Relaxed structures: Y3Au2Zn3

The outermost plane of Y on both faces of a (010) film of Y3Au2Zn3 was replaced by Nd, Gd or Er. The film has 32 atoms in its cell. They relaxed, at the in-plane lattice that an earlier step gave it.

A (010) film of Y3Au2Zn3, about 10 Å thick (on the ordered crystal's own axes), relaxed in PBEsol:
32
Lattice="14.4433 0 0 0 4.4194 0 0 0 21.4189" pbc="T T F"
Y 8.594 2.21 6.643
Y 13.071 2.21 6.643
Zn 0.601 0 6.75
Zn 6.621 0 6.75
Y 3.611 0 7
Zn 10.832 0 7.014
Au 1.59 2.21 7.541
Au 5.632 2.21 7.541
Au 8.708 0 8.563
Au 12.957 0 8.563
Zn 3.611 2.21 9.245
Y 10.832 2.21 9.213
Zn 7.751 2.21 9.57
Zn 13.914 2.21 9.57
Y 1.562 0 9.851
Y 5.66 0 9.851
Y 8.784 0 11.568
Y 12.881 0 11.568
Zn 0.529 2.21 11.849
Zn 6.692 2.21 11.849
Y 3.611 2.21 12.206
Zn 10.832 2.21 12.174
Au 1.486 0 12.856
Au 5.736 0 12.856
Au 8.812 2.21 13.878
Au 12.853 2.21 13.878
Zn 3.611 0 14.404
Y 10.832 0 14.419
Zn 7.823 0 14.669
Zn 13.842 0 14.669
Y 1.373 2.21 14.776
Y 5.849 2.21 14.776

A (010) film of Y3Au2Zn3, about 10 Å thick (on the ordered crystal's own axes), with Gd for the outermost Y, spin-polarized, relaxed in PBEsol:
32
Lattice="14.4433 0 0 0 4.4194 0 0 0 21.1351" pbc="T T F"
Gd 8.663 2.21 6.392
Gd 13.002 2.21 6.392
Zn 0.591 0 6.649
Zn 6.631 0 6.649
Zn 10.832 0 6.83
Y 3.611 0 6.888
Au 1.584 2.21 7.434
Au 5.638 2.21 7.434
Au 8.715 0 8.409
Au 12.95 0 8.409
Y 10.832 2.21 9.047
Zn 3.611 2.21 9.127
Zn 7.748 2.21 9.41
Zn 13.917 2.21 9.41
Y 1.561 0 9.726
Y 5.66 0 9.726
Y 8.783 0 11.409
Y 12.882 0 11.409
Zn 0.527 2.21 11.726
Zn 6.695 2.21 11.726
Zn 10.832 2.21 12.009
Y 3.611 2.21 12.088
Au 1.494 0 12.726
Au 5.728 0 12.726
Au 8.806 2.21 13.701
Au 12.859 2.21 13.701
Y 10.832 0 14.247
Zn 3.611 0 14.305
Zn 7.813 0 14.487
Zn 13.852 0 14.487
Gd 1.441 2.21 14.744
Gd 5.781 2.21 14.744
